Relaxed structures: Sb2S3

In Sb2S3, one Sb atom in 24 (3-fold site) was replaced by B or Ir. All runs used one cell of 60 atoms, in which the atoms and the lattice relaxed.

B substituting for Sb (3-fold site) in Sb2S3 (Pnma), 1 in 24, relaxed in r2SCAN+D3(BJ):
60
Lattice="0.0101 0 11.2146 11.4481 0 0.0103 0 11.443 0" pbc="T T T"
Sb 7.404 2.858 0.418
Sb 7.394 6.675 0.384
Sb 7.404 10.492 0.418
S 1.248 2.504 0.798
S 1.35 6.675 0.76
S 1.248 10.846 0.798
S 5.154 2.862 1.41
S 5.13 6.675 1.372
S 5.154 10.488 1.41
B 1.485 0.954 1.74
Sb 0.321 4.699 2.073
Sb 0.321 8.652 2.073
S 8.08 0.954 2.155
S 8.065 4.785 2.152
S 8.065 8.565 2.152
S 2.331 0.954 3.362
S 2.395 4.702 3.45
S 2.395 8.648 3.45
Sb 6.049 0.954 3.638
Sb 6.059 4.773 3.682
Sb 6.059 8.578 3.682
S 10.97 6.675 4.07
S 10.85 2.846 4.243
S 10.85 10.504 4.243
S 7.135 2.867 4.937
S 7.135 10.484 4.937
S 7.145 6.675 4.961
Sb 1.666 2.882 5.193
Sb 1.712 6.675 5.205
Sb 1.666 10.468 5.193
Sb 9.776 0.954 5.904
Sb 9.751 4.752 6.011
Sb 9.751 8.598 6.011
S 4.277 0.954 6.288
S 4.276 4.774 6.304
S 4.276 8.576 6.304
S 0.614 4.792 6.897
S 0.614 8.558 6.897
S 0.522 0.954 6.989
Sb 5.36 2.856 7.559
Sb 5.373 6.675 7.58
Sb 5.36 10.494 7.559
S 9.094 2.929 7.704
S 9.094 10.421 7.704
S 9.164 6.675 7.793
S 3.347 2.858 9.082
S 3.359 6.675 9.114
S 3.347 10.492 9.082
Sb 11.067 2.808 9.267
Sb 11.067 10.542 9.267
Sb 11.144 6.675 9.384
S 6.306 0.954 9.835
S 6.255 4.761 9.864
S 6.255 8.589 9.864
S 9.86 0.954 10.405
S 10.071 4.737 10.599
S 10.071 8.613 10.599
Sb 4.037 0.954 10.786
Sb 4.007 4.77 10.865
Sb 4.007 8.58 10.865

B substituting for Sb (3-fold site) in Sb2S3 (Pnma), 1 in 24, relaxed in rVV10:
60
Lattice="0.0099 0 11.2981 11.4997 0 0.0101 0 11.7061 0" pbc="T T T"
Sb 7.472 2.923 0.435
Sb 7.463 6.829 0.393
Sb 7.472 10.734 0.435
S 1.375 6.829 0.741
S 1.27 2.535 0.804
S 1.27 11.122 0.804
S 5.17 2.925 1.448
S 5.156 6.829 1.413
S 5.17 10.732 1.448
B 1.51 0.976 1.75
Sb 0.308 4.813 2.077
Sb 0.308 8.844 2.077
S 8.166 0.976 2.186
S 8.156 4.891 2.176
S 8.156 8.767 2.176
S 2.37 0.976 3.381
S 2.447 4.823 3.473
S 2.447 8.834 3.473
Sb 6.049 0.976 3.654
Sb 6.065 4.881 3.712
Sb 6.065 8.776 3.712
S 10.991 6.829 4.08
S 10.876 2.925 4.256
S 10.876 10.732 4.256
S 7.163 2.931 4.993
S 7.188 6.829 5.01
S 7.163 10.726 4.993
Sb 1.684 2.954 5.233
Sb 1.739 6.829 5.236
Sb 1.684 10.703 5.233
Sb 9.781 0.976 5.961
Sb 9.758 4.855 6.067
Sb 9.758 8.802 6.067
S 4.276 0.976 6.315
S 4.293 4.892 6.326
S 4.293 8.765 6.326
S 0.613 4.899 6.997
S 0.613 8.758 6.997
S 0.536 0.976 7.054
Sb 5.398 2.92 7.606
Sb 5.431 6.829 7.625
Sb 5.398 10.738 7.606
S 9.084 2.983 7.78
S 9.084 10.674 7.78
S 9.141 6.829 7.875
S 3.304 2.932 9.138
S 3.304 10.725 9.138
S 3.331 6.829 9.166
Sb 11.136 2.86 9.339
Sb 11.136 10.797 9.339
Sb 11.217 6.829 9.427
S 6.344 0.976 9.853
S 6.299 4.871 9.9
S 6.299 8.786 9.9
S 9.906 0.976 10.511
S 10.142 4.835 10.699
S 10.142 8.822 10.699
Sb 4.035 0.976 10.842
Sb 4.002 4.883 10.926
Sb 4.002 8.774 10.926

Ir substituting for Sb (3-fold site) in Sb2S3 (Pnma), 1 in 24, relaxed in r2SCAN+D3(BJ):
60
Lattice="-0.0494 0 10.9792 11.6024 0 -0.0504 0 11.4571 0" pbc="T T T"
S 10.407 0.955 -0.045
Sb 7.486 6.683 0.331
Sb 7.48 2.846 0.357
Sb 7.48 10.521 0.357
S 1.504 6.683 0.472
S 1.385 2.797 0.686
S 1.385 10.57 0.686
S 5.216 2.867 1.326
S 5.237 6.683 1.313
S 5.216 10.5 1.326
Ir 0.495 0.955 1.926
Sb 0.29 4.709 1.956
Sb 0.29 8.657 1.956
S 8.082 0.955 2.107
S 8.147 4.765 2.064
S 8.147 8.602 2.064
S 2.393 0.955 3.237
S 2.343 4.887 3.349
S 2.343 8.48 3.349
S 11.237 2.597 3.436
S 11.237 10.77 3.436
Sb 6.026 0.955 3.562
Sb 6.087 4.767 3.559
Sb 6.087 8.599 3.559
S 10.901 6.683 4.2
S 7.16 2.853 4.824
S 7.209 6.683 4.797
S 7.16 10.513 4.824
Sb 1.712 2.794 4.96
Sb 1.712 10.573 4.96
Sb 1.615 6.683 5.183
Sb 9.818 4.824 5.971
Sb 9.818 8.543 5.971
S 4.245 0.955 6.084
Sb 9.721 0.955 6.103
S 4.309 4.786 6.065
S 4.309 8.581 6.065
S 0.535 0.955 6.64
S 0.516 4.619 6.779
S 0.516 8.748 6.779
Sb 5.386 2.865 7.324
Sb 5.457 6.683 7.309
Sb 5.386 10.502 7.324
S 9.207 6.683 7.558
S 9.187 2.754 7.765
S 9.187 10.613 7.765
S 3.335 2.869 8.826
S 3.403 6.683 8.796
S 3.335 10.497 8.826
Sb 11.372 2.802 9.359
Sb -0.025 6.683 9.359
Sb 11.372 10.564 9.359
S 6.25 0.955 9.567
S 6.289 4.764 9.555
S 6.289 8.602 9.555
S 10.158 4.8 10.229
S 10.158 8.566 10.229
Sb 4.017 4.783 10.547
Sb 4.017 8.584 10.547
Sb 3.996 0.955 10.563

Ir substituting for Sb (3-fold site) in Sb2S3 (Pnma), 1 in 24, relaxed in rVV10:
60
Lattice="-0.0398 0 11.0581 11.6579 0 -0.0404 0 11.7176 0" pbc="T T T"
Sb 7.549 2.91 0.378
Sb 7.559 6.835 0.357
Sb 7.549 10.761 0.378
S 1.514 6.835 0.493
S 1.411 2.837 0.683
S 1.411 10.834 0.683
S 5.234 2.934 1.371
S 5.259 6.835 1.36
S 5.234 10.737 1.371
Ir 0.492 0.976 1.941
Sb 0.278 4.813 1.962
Sb 0.278 8.858 1.962
S 8.172 0.976 2.141
S 8.249 4.874 2.092
S 8.249 8.797 2.092
S 2.419 0.976 3.285
S 2.405 4.969 3.368
S 2.405 8.701 3.368
S 11.262 2.648 3.49
S 11.262 11.022 3.49
Sb 6.048 0.976 3.598
Sb 6.106 4.874 3.597
Sb 6.106 8.796 3.597
S 10.972 6.835 4.177
S 7.263 6.835 4.849
S 7.227 2.919 4.881
S 7.227 10.752 4.881
Sb 1.738 2.864 5.023
Sb 1.738 10.807 5.023
Sb 1.664 6.835 5.189
Sb 9.841 4.927 6.033
Sb 9.841 8.744 6.033
S 4.266 0.976 6.12
Sb 9.756 0.976 6.107
S 4.334 4.893 6.095
S 4.334 8.778 6.095
S 0.535 0.976 6.775
S 0.525 4.757 6.882
S 0.525 8.913 6.882
Sb 5.444 2.931 7.383
Sb 5.518 6.835 7.364
Sb 5.444 10.74 7.383
S 9.202 6.835 7.647
S 9.177 2.826 7.799
S 9.177 10.845 7.799
S 3.38 6.835 8.849
S 3.307 2.936 8.885
S 3.307 10.735 8.885
Sb 11.444 2.879 9.389
Sb -0.035 6.835 9.383
Sb 11.444 10.791 9.389
S 6.304 0.976 9.605
S 6.338 4.872 9.593
S 6.338 8.799 9.593
S 10.203 4.907 10.327
S 10.203 8.764 10.327
Sb 4.001 0.976 10.631
Sb 4.02 4.893 10.617
Sb 4.02 8.778 10.617
S 10.411 0.976 11.004
